Crystal record: BaPbZrNbO6 (P42/mmc)

This crystal was modelled from BaSrZrNbO6 (F-43m) by replacing Sr by Pb, then rearranging the Pb and Ba atoms into a pattern of space group P42/mmc.

Quantum ESPRESSO relaxed the cell in PBEsol, with GBRV 1.5 ultrasoft PBEsol pseudopotentials, cutoffs of 40 Ry for the orbitals and 320 Ry for the density, and Gaussian smearing of 0.1 eV. A copy was also relaxed with the machine-learned potential MACE-MPA-0.

Computing times, on virtual CPUs of a shared server
Method | k-points | One run
PBEsol (Quantum ESPRESSO) | 5×5×4 | 2.3 min on 8 CPUs
MACE-MPA-0 | n/a | under 1 s on 1 CPU
One run is the wall time to compute the 20-atom cell from scratch, at fixed geometry with those k-points, plus any analysis of its bands, orbitals and charges, which differs between methods.

A machine-learned potential finds that this structure, once disturbed, distorts and gains at least 6 meV per atom. The density of states is a broadened average over interpolated bands, and can be 20% or more from the value at the Fermi level itself. The k-mesh alone can make changes of about 3% in the density of states, so its trend here is hardly resolved.

The crystal is tetragonal (P42/mmc). Its primitive cell in fractional coordinates:
a, b, c = 5.811, 5.811, 8.228 Å; α, β, γ = 90°, 90°, 90°
O 0.7457 0.7443 0.5
O 0.2443 0.2457 0
O 0.2543 0.2557 0.5
O 0.7557 0.7543 0
O 0.2543 0.7443 0.5
O 0.7557 0.2457 0
O 0.7457 0.2557 0.5
O 0.2443 0.7543 0
O 0 0 0.2452
O 0.5 0.5 0.7452
O 0 0 0.7548
O 0.5 0.5 0.2548
Pb 0 0.5 0.25
Pb 0 0.5 0.75
Ba 0.5 0 0.75
Ba 0.5 0 0.25
Zr 0 0 0.5
Zr 0.5 0.5 0
Nb 0 0 0
Nb 0.5 0.5 0.5

Property | PBEsol | MACE-MPA-0
Formation energy (eV/atom) | −2.720 | −2.723
Volume per atom (Å³) | 13.89 | 14.66
Density of states within 0.4 eV of E_F (states/eV per atom) | 0.27 | n/a

It has no band gap in PBEsol, and the states at the Fermi level are mainly Nb d and Zr d.

At 0 K, MACE-MPA-0 finds it unstable, with imaginary vibration at the zone centre (down to 70i cm⁻¹). In PBEsol another ordering, of space group F-43m, lies 3 meV/atom lower.